Relaxed structures: CoNi3Si4

Biaxial strain was applied to CoNi3Si4 in the (0001) plane. Positive strain is tensile. Indices refer to the conventional cell of the ordered crystal (R3). On the cubic axes of the simpler crystal in which Co and Ni aren't told apart, (0001) is of the type {111}. The atoms and the rest of the lattice relaxed, so that the only stress is the imposed one.

CoNi3Si4 (R3), -3% biaxial strain in the (0001) plane, relaxed in PBE (VASP):
{"group": "R3", "cell": {"a": 6.17, "c": 7.957}, "sites": [["Co", "3a", 0, 0, 0.1487], ["Ni", "9b", 0.0327, 0.7709, 0.6161], ["Si", "3a", 0, 0, 0.8501], ["Si", "9b", 0.1054, 0.3981, 0.051]]}

CoNi3Si4 (R3), -1.5% biaxial strain in the (0001) plane, relaxed in PBE (VASP):
{"group": "R3", "cell": {"a": 6.265, "c": 7.838}, "sites": [["Co", "3a", 0, 0, 0.1487], ["Ni", "9b", 0.0324, 0.7698, 0.6168], ["Si", "3a", 0, 0, 0.8497], ["Si", "9b", 0.1044, 0.3973, 0.0504]]}

CoNi3Si4 (R3), +1.5% biaxial strain in the (0001) plane, relaxed in PBE (VASP):
{"group": "R3", "cell": {"a": 6.456, "c": 7.622}, "sites": [["Co", "3a", 0, 0, 0.8505], ["Ni", "9b", 0.0998, 0.6988, 0.0486], ["Si", "3a", 0, 0, 0.1525], ["Si", "9b", 0.0401, 0.2715, 0.617]]}

CoNi3Si4 (R3), +3% biaxial strain in the (0001) plane, relaxed in PBE (VASP):
{"group": "R3", "cell": {"a": 6.551, "c": 7.514}, "sites": [["Co", "3a", 0, 0, 0.8497], ["Ni", "9b", 0.0972, 0.6992, 0.0482], ["Si", "3a", 0, 0, 0.1546], ["Si", "9b", 0.0398, 0.2729, 0.617]]}

CoNi3Si4 (R3), +3% biaxial strain in the (0001) plane, other dimensions held, relaxed in PBE (VASP):
{"group": "R3", "cell": {"a": 6.551, "c": 7.726}, "sites": [["Co", "3a", 0, 0, 0.852], ["Ni", "9b", 0.099, 0.697, 0.0481], ["Si", "3a", 0, 0, 0.1529], ["Si", "9b", 0.0408, 0.2718, 0.6169]]}
